Relaxed structures: RhBr3

Hydrostatic pressure was applied to RhBr3. The atoms and the lattice relaxed at each pressure.

RhBr3 (C2/m), relaxed in LDA (GPAW):
{"group": "C2/m", "cell": {"a": 6.221, "b": 10.776, "c": 6.115, "beta": 108.07}, "sites": [["Br", "4i", 0.2238, 0, 0.2391], ["Br", "8j", 0.2462, 0.3256, 0.237], ["Rh", "4g", 0, 0.1665, 0]]}

RhBr3 (C2/m), at 1 GPa, relaxed in HSE06+D3 (VASP):
{"group": "C2/m", "cell": {"a": 6.255, "b": 10.845, "c": 6.296, "beta": 108.14}, "sites": [["Br", "4i", 0.2227, 0, 0.2343], ["Br", "8j", 0.247, 0.3251, 0.2317], ["Rh", "4g", 0, 0.1665, 0]]}

RhBr3 (C2/m), at 1 GPa, relaxed in rVV10 (our DFT code):
{"group": "C2/m", "cell": {"a": 6.349, "b": 11.006, "c": 6.198, "beta": 108.67}, "sites": [["Br", "4i", 0.2305, 0, 0.2461], ["Br", "8j", 0.2476, 0.3273, 0.242], ["Rh", "4g", 0, 0.1665, 0]]}

RhBr3 (C2/m), at 1 GPa, relaxed in r2SCAN+D3(BJ) (our DFT code):
{"group": "C2/m", "cell": {"a": 6.261, "b": 10.848, "c": 6.223, "beta": 108.52}, "sites": [["Br", "4i", 0.2269, 0, 0.24], ["Br", "8j", 0.248, 0.3262, 0.2367], ["Rh", "4g", 0, 0.1665, 0]]}

RhBr3 (C2/m), at 1 GPa, relaxed in LDA (GPAW):
{"group": "C2/m", "cell": {"a": 6.177, "b": 10.707, "c": 6.005, "beta": 108.51}, "sites": [["Br", "4i", 0.2285, 0, 0.2448], ["Br", "8j", 0.2471, 0.3268, 0.2417], ["Rh", "4g", 0, 0.1664, 0]]}

RhBr3 (C2/m), at 2 GPa, relaxed in HSE06+D3 (VASP):
{"group": "C2/m", "cell": {"a": 6.212, "b": 10.773, "c": 6.171, "beta": 108.53}, "sites": [["Br", "4i", 0.2268, 0, 0.24], ["Br", "8j", 0.2478, 0.3262, 0.2365], ["Rh", "4g", 0, 0.1665, 0]]}

RhBr3 (C2/m), at 2 GPa, relaxed in rVV10 (our DFT code):
{"group": "C2/m", "cell": {"a": 6.303, "b": 10.93, "c": 6.122, "beta": 108.91}, "sites": [["Br", "4i", 0.2342, 0, 0.2498], ["Br", "8j", 0.2478, 0.3284, 0.2451], ["Rh", "4g", 0, 0.1664, 0]]}

RhBr3 (C2/m), at 2 GPa, relaxed in r2SCAN+D3(BJ) (our DFT code):
{"group": "C2/m", "cell": {"a": 6.219, "b": 10.778, "c": 6.132, "beta": 108.79}, "sites": [["Br", "4i", 0.2306, 0, 0.2442], ["Br", "8j", 0.2484, 0.3272, 0.2403], ["Rh", "4g", 0, 0.1665, 0]]}

RhBr3 (C2/m), at 2 GPa, relaxed in LDA (GPAW):
{"group": "C2/m", "cell": {"a": 6.137, "b": 10.644, "c": 5.932, "beta": 108.77}, "sites": [["Br", "4i", 0.2322, 0, 0.2487], ["Br", "8j", 0.2475, 0.3277, 0.2449], ["Rh", "4g", 0, 0.1663, 0]]}

RhBr3 (C2/m), at 4 GPa, relaxed in HSE06+D3 (VASP):
{"group": "C2/m", "cell": {"a": 6.137, "b": 10.647, "c": 6.018, "beta": 108.96}, "sites": [["Br", "4i", 0.2332, 0, 0.2473], ["Br", "8j", 0.2484, 0.3279, 0.2426], ["Rh", "4g", 0, 0.1663, 0]]}

RhBr3 (C2/m), at 4 GPa, relaxed in rVV10 (our DFT code):
{"group": "C2/m", "cell": {"a": 6.224, "b": 10.799, "c": 6.015, "beta": 109.18}, "sites": [["Br", "4i", 0.2402, 0, 0.2547], ["Br", "8j", 0.248, 0.3301, 0.2495], ["Rh", "4g", 0, 0.1663, 0]]}

RhBr3 (C2/m), at 4 GPa, relaxed in r2SCAN+D3(BJ) (our DFT code):
{"group": "C2/m", "cell": {"a": 6.146, "b": 10.657, "c": 6.007, "beta": 109.09}, "sites": [["Br", "4i", 0.2362, 0, 0.2499], ["Br", "8j", 0.2487, 0.3288, 0.2453], ["Rh", "4g", 0, 0.1664, 0]]}

RhBr3 (C2/m), at 4 GPa, relaxed in LDA (GPAW):
{"group": "C2/m", "cell": {"a": 6.065, "b": 10.528, "c": 5.831, "beta": 109.08}, "sites": [["Br", "4i", 0.2384, 0, 0.2541], ["Br", "8j", 0.2478, 0.3294, 0.2496], ["Rh", "4g", 0, 0.1662, 0]]}
